Relaxed structures: InB3P2As2

One point defect at a time was put into InB3P2As2: As vacancy; P-on-As antisite. The perfect cell has 72 atoms. Its lattice was held, and the atoms relaxed.

A neutral As vacancy in InB3P2As2 (Amm2), 72-atom cell, relaxed in r2SCAN:
71
Lattice="0 0 -10.2859 -10.5359 0 0 0 10.7526 5.143" pbc="T T T"
As -8.78 1.833 -9.063
As -5.296 1.999 -8.856
As -1.728 1.999 -8.856
B -10.434 1.796 -7.749
B -7.126 1.796 -7.749
B -3.512 1.883 -7.671
B -3.512 5.274 -7.584
B -10.426 5.177 -7.544
B -7.134 5.177 -7.544
P -10.007 3.411 -6.677
P -7.553 3.411 -6.677
P -3.512 3.562 -6.66
P -10.507 0.044 -6.564
P -7.053 0.044 -6.564
P -3.512 0.11 -6.453
P -10.488 6.853 -6.262
P -7.072 6.853 -6.262
P -3.512 6.993 -6.307
B -8.78 0.257 -5.506
B -5.268 0.144 -5.262
B -1.756 0.144 -5.262
In -5.533 3.663 -5.283
In -1.491 3.663 -5.283
B -8.78 6.753 -5.075
B -5.283 6.985 -5.101
B -1.741 6.985 -5.101
In -8.78 2.174 -3.984
As -5.247 1.767 -3.753
As -1.777 1.767 -3.753
As -8.78 8.547 -3.797
As -5.275 8.689 -3.8
As -1.749 8.689 -3.8
As -8.78 5.095 -3.705
As -5.278 5.469 -3.622
As -1.746 5.469 -3.622
B -3.512 1.897 -2.554
B -7.019 8.832 -2.606
B -3.512 8.8 -2.599
B -0.005 8.832 -2.606
B -6.921 2.101 -2.506
B -0.103 2.101 -2.506
B -10.497 5.374 -2.457
B -7.063 5.374 -2.457
B -3.512 5.36 -2.446
P -10.53 0.361 -1.721
P -7.03 0.361 -1.721
P -3.512 0.178 -1.63
P -10.5 7.149 -1.596
P -7.06 7.149 -1.596
P -3.512 7.126 -1.536
P -3.512 3.642 -1.184
P -6.976 3.683 -1.202
P -0.048 3.683 -1.202
B -8.78 3.594 -0.026
B -5.274 3.632 0.054
B -1.749 3.632 0.054
In -5.328 7.137 0.068
In -1.696 7.137 0.068
In -8.78 7.306 0.086
As -8.78 9.538 1.164
As -5.261 9.298 1.27
As -1.762 9.298 1.27
As -8.78 5.227 1.417
As -5.31 5.158 1.555
As -1.714 5.158 1.555
B -7.025 9.669 2.226
B 0.001 9.669 2.226
B -3.512 9.347 2.432
In -8.78 10.487 4.967
In -5.315 10.732 5.106
In -1.709 10.732 5.106

A neutral As vacancy in InB3P2As2 (Amm2), 72-atom cell, relaxed in PBEsol:
71
Lattice="0 0 -10.2251 -10.4598 0 0 0 10.698 5.1126" pbc="T T T"
As -8.717 1.814 -9.015
As -5.259 2.002 -8.798
As -1.714 2.002 -8.798
B -10.364 1.771 -7.701
B -7.069 1.771 -7.701
B -3.487 1.87 -7.627
B -3.487 5.276 -7.552
B -10.358 5.141 -7.483
B -7.075 5.141 -7.483
P -9.927 3.374 -6.627
P -7.506 3.374 -6.627
P -3.487 3.559 -6.632
P -10.437 0.028 -6.53
P -6.996 0.028 -6.53
P -3.487 0.096 -6.42
P -3.487 7.006 -6.293
P -10.414 6.818 -6.224
P -7.019 6.818 -6.224
B -8.717 0.244 -5.485
In -5.493 3.648 -5.254
In -1.48 3.648 -5.254
B -5.228 0.125 -5.232
B -1.745 0.125 -5.232
B -5.245 6.97 -5.082
B -1.728 6.97 -5.082
B -8.717 6.723 -5.045
In -8.717 2.162 -3.992
As -8.717 8.5 -3.77
As -5.239 8.649 -3.768
As -1.735 8.649 -3.768
As -5.204 1.743 -3.736
As -1.769 1.743 -3.736
As -8.717 5.06 -3.702
As -5.235 5.456 -3.602
As -1.738 5.456 -3.602
B -6.972 8.815 -2.578
B -3.487 8.794 -2.561
B -0.001 8.815 -2.578
B -3.487 1.867 -2.53
B -6.878 2.121 -2.508
B -0.095 2.121 -2.508
B -3.487 5.329 -2.424
B -10.417 5.351 -2.447
B -7.016 5.351 -2.447
P -10.451 0.385 -1.743
P -6.982 0.385 -1.743
P -3.487 0.144 -1.614
P -10.404 7.118 -1.603
P -7.029 7.118 -1.603
P -3.487 7.096 -1.531
P -3.487 3.617 -1.177
P -6.929 3.679 -1.2
P -0.045 3.679 -1.2
B -8.717 3.576 -0.034
B -5.234 3.616 0.044
B -1.739 3.616 0.044
In -5.307 7.1 0.07
In -1.667 7.1 0.07
In -8.717 7.27 0.123
As -8.717 9.51 1.161
As -5.219 9.24 1.285
As -1.754 9.24 1.285
As -8.717 5.181 1.422
As -5.276 5.125 1.549
As -1.697 5.125 1.549
B -10.457 9.603 2.229
B -6.976 9.603 2.229
B -3.487 9.196 2.485
In -8.717 10.418 4.914
In -5.299 10.688 5.079
In -1.675 10.688 5.079

A neutral P-on-As antisite in InB3P2As2 (Amm2), 72-atom cell, relaxed in r2SCAN:
72
Lattice="0 0 -10.2859 -10.5359 0 0 0 10.7526 5.143" pbc="T T T"
As -8.78 1.982 -8.872
As -5.273 1.977 -8.874
As -1.751 1.977 -8.874
B -7.024 1.882 -7.681
B -3.512 1.87 -7.695
B 0 1.882 -7.681
B -10.529 5.299 -7.675
B -7.031 5.299 -7.675
B -3.512 5.29 -7.693
P -3.512 3.58 -6.753
P -10.523 3.587 -6.73
P -7.037 3.587 -6.73
P -10.534 0.02 -6.376
P -7.026 0.02 -6.376
P -3.512 0 -6.396
P -7.024 7.163 -6.39
P -3.512 7.169 -6.389
P 0 7.163 -6.39
B -5.268 0.003 -5.156
B -1.756 0.003 -5.156
In -5.263 3.588 -5.159
In -1.761 3.588 -5.159
B -8.78 7.154 -5.154
B -8.78 0.055 -5.092
In -8.78 3.518 -5.113
B -5.27 7.169 -5.148
B -1.754 7.169 -5.148
P -8.78 1.586 -3.726
As -5.283 1.606 -3.74
As -1.741 1.606 -3.74
As -8.78 5.541 -3.737
As -5.268 5.56 -3.729
As -1.756 5.56 -3.729
As -8.78 8.768 -3.732
As -5.272 8.787 -3.735
As -1.752 8.787 -3.735
B -10.469 1.684 -2.6
B -7.09 1.684 -2.6
B -3.512 1.71 -2.545
B -10.531 5.455 -2.545
B -7.029 5.455 -2.545
B -3.512 5.462 -2.545
B -10.532 8.876 -2.546
B -7.028 8.876 -2.546
B -3.512 8.89 -2.549
P -3.512 0.001 -1.603
P -7.024 7.167 -1.605
P -3.512 7.176 -1.607
P 0 7.167 -1.605
P -10.52 3.592 -1.255
P -7.04 3.592 -1.255
P -3.512 3.585 -1.248
In -8.78 -0.001 -0.007
In -5.28 0.01 -0.027
In -1.744 0.01 -0.027
B -8.78 3.598 -0.007
B -5.273 3.582 -0.011
B -1.751 3.582 -0.011
In -8.78 7.18 -0.017
In -5.268 7.166 -0.014
In -1.756 7.166 -0.014
As -8.78 5.206 1.418
As -5.274 5.19 1.415
As -1.75 5.19 1.415
As -5.27 9.143 1.411
As -1.754 9.143 1.411
As -8.78 9.152 1.417
B -10.532 9.031 2.6
B -7.027 9.031 2.6
B -3.512 9.043 2.596
P -10.521 10.749 3.525
P -7.038 10.749 3.525

A neutral P-on-As antisite in InB3P2As2 (Amm2), 72-atom cell, relaxed in PBEsol:
72
Lattice="0 0 -10.2251 -10.4598 0 0 0 10.698 5.1126" pbc="T T T"
As -8.717 1.978 -8.816
As -5.235 1.973 -8.818
As -1.739 1.973 -8.818
B -3.487 1.844 -7.642
B -6.974 1.857 -7.628
B 0.001 1.857 -7.628
B -10.453 5.287 -7.623
B -6.98 5.287 -7.623
B -3.487 5.278 -7.64
P -10.445 3.569 -6.701
P -6.988 3.569 -6.701
P -3.487 3.561 -6.725
P -3.487 0 -6.365
P -6.973 7.128 -6.359
P -3.487 7.134 -6.358
P 0 7.128 -6.359
P -10.457 0.02 -6.344
P -6.976 0.02 -6.344
B -5.23 0.003 -5.134
B -1.743 0.003 -5.134
B -8.717 0.057 -5.069
In -8.717 3.497 -5.076
In -5.225 3.569 -5.125
In -1.748 3.569 -5.125
B -8.717 7.119 -5.133
B -5.231 7.134 -5.126
B -1.742 7.134 -5.126
P -8.717 1.571 -3.699
As -5.245 1.591 -3.713
As -1.728 1.591 -3.713
As -8.717 5.52 -3.714
As -5.23 5.539 -3.703
As -1.743 5.539 -3.703
As -8.717 8.716 -3.704
As -5.235 8.737 -3.709
As -1.738 8.737 -3.709
B -10.392 1.693 -2.577
B -7.041 1.693 -2.577
B -3.487 1.717 -2.523
B -10.455 5.413 -2.524
B -6.978 5.413 -2.524
B -3.487 5.418 -2.522
B -10.456 8.85 -2.52
B -6.977 8.85 -2.52
B -3.487 8.86 -2.527
P -3.487 0.001 -1.605
P -6.972 7.131 -1.608
P -3.487 7.139 -1.608
P -0.001 7.131 -1.608
P -10.444 3.571 -1.256
P -6.989 3.571 -1.256
P -3.487 3.566 -1.248
In -5.244 0.01 -0.024
In -1.73 0.01 -0.024
B -8.717 3.578 -0.016
B -5.235 3.562 -0.022
B -1.738 3.562 -0.022
In -8.717 7.145 -0.013
In -5.229 7.129 -0.008
In -1.744 7.129 -0.008
As -8.717 5.173 1.412
As -5.237 5.155 1.41
As -1.736 5.155 1.41
As -8.717 9.112 1.412
As -5.232 9.104 1.407
As -1.742 9.104 1.407
B -10.457 8.969 2.592
B -6.977 8.969 2.592
B -3.487 8.981 2.589
P -10.444 10.694 3.492
P -6.989 10.694 3.492
In -8.717 10.696 5.111
